Relaxed structures: MoS2

One point defect at a time was put into strained MoS2: S vacancy; Mo vacancy; S-on-Mo antisite. The perfect cell has 24 atoms. Its lattice was held, and the atoms relaxed.

A neutral S vacancy in MoS2 (P63/mmc), under +1% of biaxial strain in the (0001) plane, 24-atom cell, relaxed in PBE+D3(BJ) (VASP):
{"group": "P3m1", "cell": {"a": 6.359, "c": 12.031}, "sites": [["Mo", "1a", 0, 0, 0.2506], ["Mo", "1c", "2/3", "1/3", 0.7498], ["Mo", "3d", 0.0001, 0.5, 0.2508], ["Mo", "3d", 0.1646, 0.3291, 0.7492], ["S", "1a", 0, 0, 0.8765], ["S", "1c", "2/3", "1/3", 0.1216], ["S", "1c", "2/3", "1/3", 0.38], ["S", "3d", 0.0064, 0.5032, 0.878], ["S", "3d", 0.1664, 0.3328, 0.3801], ["S", "3d", 0.1667, 0.3334, 0.1214], ["S", "3d", 0.5013, 0.0026, 0.6207]]}

A neutral Mo vacancy in MoS2 (P63/mmc), under +1% of biaxial strain in the (0001) plane, 24-atom cell, spin-polarized, relaxed in PBE+D3(BJ) (VASP):
{"group": "P-6m2", "cell": {"a": 6.359, "c": 12.031}, "sites": [["Mo", "1f", "2/3", "1/3", 0.5], ["Mo", "3j", 0.0067, 0.5034, 0], ["Mo", "3k", 0.1667, 0.3334, 0.5], ["S", "2g", 0, 0, 0.3708], ["S", "2i", "2/3", "1/3", 0.1277], ["S", "6n", 0.0001, 0.5, 0.3707], ["S", "6n", 0.1681, 0.3361, 0.1275]]}

A neutral S-on-Mo antisite in MoS2 (P63/mmc), under +1% of biaxial strain in the (0001) plane, 24-atom cell, relaxed in PBE+D3(BJ) (VASP):
{"group": "Amm2", "cell": {"a": 12.031, "b": 6.359, "c": 11.014}, "sites": [["Mo", "2a", 0, 0, 0.3372], ["Mo", "2a", 0, 0, 0.837], ["Mo", "2b", 0.5, 0, 0.6713], ["Mo", "4d", 0, 0.2498, 0.0868], ["Mo", "4e", 0.5, 0.2416, 0.4206], ["S", "2b", 0.5, 0, 0.1038], ["S", "4c", 0.1291, 0, 0.1705], ["S", "4c", 0.1293, 0, 0.67], ["S", "4c", 0.3712, 0, 0.8369], ["S", "4c", 0.3719, 0, 0.3401], ["S", "8f", 0.1295, 0.25, 0.4203], ["S", "8f", 0.3704, 0.2424, 0.5882]]}
